Crystal record: BaNbSb2O8 (P-3m1)

BaNbSb2O8 was built from BaNbP2O8 (P-3m1) by replacing P by Sb.

Structure relaxed by r2SCAN in the program VASP. Also run on that structure: the hybrid HSE06 (VASP). Relaxed separately: the machine-learned potential MACE-MPA-0.

Computing times, on virtual CPUs of a shared Intel Xeon server
Method | k-points | One run
r2SCAN (VASP) | 7×7×4 | not given
r2SCAN (GPAW) | 7×7×4 | 26 min on 8 CPUs
MS-B86bl (VASP) | 7×7×4 | not given
LAK (VASP) | 7×7×4 | not given
HSE06 (VASP) | 6×6×4 | not given
MACE-MPA-0 | n/a | under 1 s on 1 CPU
One run is the wall time to compute the 12-atom cell from scratch, at fixed geometry with those k-points, plus any analysis of its bands, orbitals and charges, which differs between methods. HSE06 (VASP) takes its exact exchange from every second k-point along each axis.

A machine-learned potential finds that this structure, once disturbed, distorts and gains at least 76 meV per atom. HSE06 tends to make a metal's bands too wide and its moments too large, so a GGA is often nearer to measurement. The density of states is a broadened average over interpolated bands, and can be 20% or more from the value at the Fermi level itself.

The crystal is trigonal (P-3m1). Its primitive cell in extended XYZ format, in Å:
12
Lattice="0 5.1085 2.9494 0 -5.1085 2.9494 7.2033 0 0" pbc="T T T"
O 7.184 -1.703 2.949
O 0.019 1.703 2.949
O 2.365 -3.562 2.949
O 4.838 3.562 2.949
O 2.365 -0.773 1.339
O 4.838 0.773 4.559
O 2.365 -0.773 4.559
O 4.838 0.773 1.339
Sb 1.836 -1.703 2.949
Sb 5.368 1.703 2.949
Nb 3.602 0 0
Ba 0 0 0

At 0 K, MACE-MPA-0 finds it unstable, with imaginary vibration at the zone centre (down to 103i cm⁻¹).

Method | Formation energy (eV/atom) | Volume per atom (Å³) | Density of states within 0.4 eV of E_F (states/eV per atom)
r2SCAN | −2.002 | 18.09 | 0.19
HSE06 | n/a | n/a | 0.15
MACE-MPA-0 | −1.965 | 18.38 | n/a

It has no band gap in r2SCAN, and the states at the Fermi level are mainly O p, Nb d and Sb s. It has none in HSE06 either.